Relaxed structures: TaS2

Biaxial strain was applied to a sheet of TaS2 in its plane. Positive strain is tensile. Only the atoms relaxed in the strained cells.

A sheet of TaS2, +0.75% biaxial strain in its plane, relaxed in PBEsol (GPAW):
3
Lattice="3.3531 0 0 -1.6765 2.9038 0 0 0 16.0958" pbc="T T F"
S 0 1.936 6.522
Ta 0 0 8.048
S 1.677 0.968 9.574

A sheet of TaS2, +1.5% biaxial strain in its plane, relaxed in PBEsol (GPAW):
3
Lattice="3.378 0 0 -1.689 2.9255 0 0 0 16.0958" pbc="T T F"
S 0 1.95 6.533
Ta 0 0 8.048
S 1.689 0.975 9.563

A sheet of TaS2, +3% biaxial strain in its plane, relaxed in PBEsol (GPAW):
3
Lattice="3.428 0 0 -1.714 2.9687 0 0 0 16.0958" pbc="T T F"
S 0 1.979 6.556
Ta 0 0 8.048
S 1.714 0.99 9.54
